Orthorhombic Co2NiCu2 from first principles

The starting structure is that of Co (Fm-3m), with 1/5 of the Co replaced by Ni and 2/5 of the Co replaced by Cu in one ordered arrangement.

How was it computed?
Quantum ESPRESSO relaxed the cell in PBEsol, with GBRV 1.5 ultrasoft PBEsol pseudopotentials, cutoffs of 45 Ry for the orbitals and 360 Ry for the density, and Gaussian smearing of 0.1 eV. That geometry also served for r2SCAN (VASP). A copy was also relaxed with the machine-learned potential MACE-MPA-0.

Computing times, on virtual CPUs of a shared Intel Xeon server
Method | k-points | One run
PBEsol (Quantum ESPRESSO) | 15×15×15 | 3.4 min on 16 CPUs
r2SCAN (VASP) | 15×15×15 | not given
MACE-MPA-0 | n/a | under 1 s on 1 CPU
One run is the wall time to compute the 5-atom cell from scratch, at fixed geometry with those k-points, plus any analysis of its bands, orbitals and charges, which differs between methods.

Bulk Co2NiCu2 was computed with parallel spins. At its relaxed geometry under PBEsol, one antiparallel start ends about 235 meV per magnetic atom higher, and no other order was tried.

Where are the atoms?
The crystal is orthorhombic (Immm). Its primitive cell in extended XYZ format, in Å:
5
Lattice="-2.4747 0 0 0 3.4938 0 1.2374 -1.7469 -6.195" pbc="T T T"
Co -1.237 1.747 -2.519
Co 0 0 -3.676
Ni -1.237 1.747 0
Cu 0 0 -1.228
Cu -1.237 1.747 -4.967

What is known of its stability?
At 0 K, MACE-MPA-0 finds no imaginary vibration in a supercell of 80 atoms. In PBEsol it is unstable against its elements.

What does the calculation predict?
Formation energy (eV/atom): PBEsol gives 0.096, MACE-MPA-0 gives 0.095
Spin moment per atom (μB): PBEsol gives 0.71, r2SCAN gives 0.78
Volume per atom (Å³): PBEsol gives 10.71, MACE-MPA-0 gives 11.34
Bulk modulus (GPa): MACE-MPA-0 gives 160

It has no band gap in PBEsol, and the states at the Fermi level are mainly Co d and Ni d.